Relaxed structures: HfZr3O8

In HfZr3O8, one Zr atom in 12 (site 2 of 2) was replaced by Y or Nb. All runs used one cell of 48 atoms, in which the atoms and the lattice relaxed.

Y substituting for Zr (site 2 of 2) in HfZr3O8 (P-4m2), 1 in 12, relaxed in PBEsol (Quantum ESPRESSO):
{"group": "I-4m2", "cell": {"a": 7.194, "c": 20.668}, "sites": [["Hf", "2c", 0, 0.5, 0.25], ["Hf", "2d", 0, 0.5, 0.75], ["Hf", "4e", 0, 0, 0.2508], ["O", "8i", 0, 0.2312, 0.4247], ["O", "8i", 0, 0.2425, 0.1782], ["O", "8i", 0, 0.2446, 0.6758], ["O", "8i", 0, 0.2489, 0.9244], ["O", "8i", 0, 0.2526, 0.7994], ["O", "8i", 0, 0.2543, 0.3009], ["O", "8i", 0, 0.2555, 0.5499], ["O", "8i", 0, 0.2674, 0.056], ["Y", "2a", 0, 0, 0], ["Zr", "2b", 0, 0, 0.5], ["Zr", "4f", 0, 0.5, 0.0001], ["Zr", "16j", 0.2484, 0.2504, 0.1254]]}

Nb substituting for Zr (site 2 of 2) in HfZr3O8 (P-4m2), 1 in 12, spin-polarized, relaxed in PBEsol (Quantum ESPRESSO):
{"group": "I-4m2", "cell": {"a": 7.156, "c": 20.628}, "sites": [["Hf", "2c", 0, 0.5, 0.25], ["Hf", "2d", 0, 0.5, 0.75], ["Hf", "4e", 0, 0, 0.2499], ["Nb", "2a", 0, 0, 0], ["O", "8i", 0, 0.2404, 0.0495], ["O", "8i", 0, 0.2436, 0.5513], ["O", "8i", 0, 0.2486, 0.3001], ["O", "8i", 0, 0.2487, 0.8005], ["O", "8i", 0, 0.252, 0.6763], ["O", "8i", 0, 0.2521, 0.1757], ["O", "8i", 0, 0.2616, 0.9259], ["O", "8i", 0, 0.2632, 0.4257], ["Zr", "2b", 0, 0, 0.5], ["Zr", "4f", 0, 0.5, 0.5005], ["Zr", "16j", 0.2492, 0.2501, 0.8749]]}
